Relaxed structures: NbMo3S8

One point defect at a time was put into NbMo3S8: Mo vacancy (site 1 of 2); H interstitial. The perfect cell has 36 atoms. Its lattice was held, and the atoms relaxed.

A neutral H interstitial in NbMo3S8 (P-6m2), 36-atom cell, relaxed in PBE+D3(BJ) (GPAW):
{"group": "P31m", "cell": {"a": 5.518, "c": 23.967}, "sites": [["H", "1a", 0, 0, 0.247], ["Mo", "3c", 0, 0.3333, 0.7509], ["Mo", "3c", 0, 0.3363, 0.2482], ["Mo", "3c", 0, 0.6666, 0.4998], ["Nb", "3c", 0, 0.6665, 0.0014], ["S", "3c", 0, 0.3332, 0.4351], ["S", "3c", 0, 0.3333, 0.0685], ["S", "3c", 0, 0.3333, 0.5648], ["S", "3c", 0, 0.3333, 0.9346], ["S", "3c", 0, 0.662, 0.1817], ["S", "3c", 0, 0.6628, 0.3141], ["S", "3c", 0, 0.6667, 0.6861], ["S", "3c", 0, 0.6667, 0.8158]]}
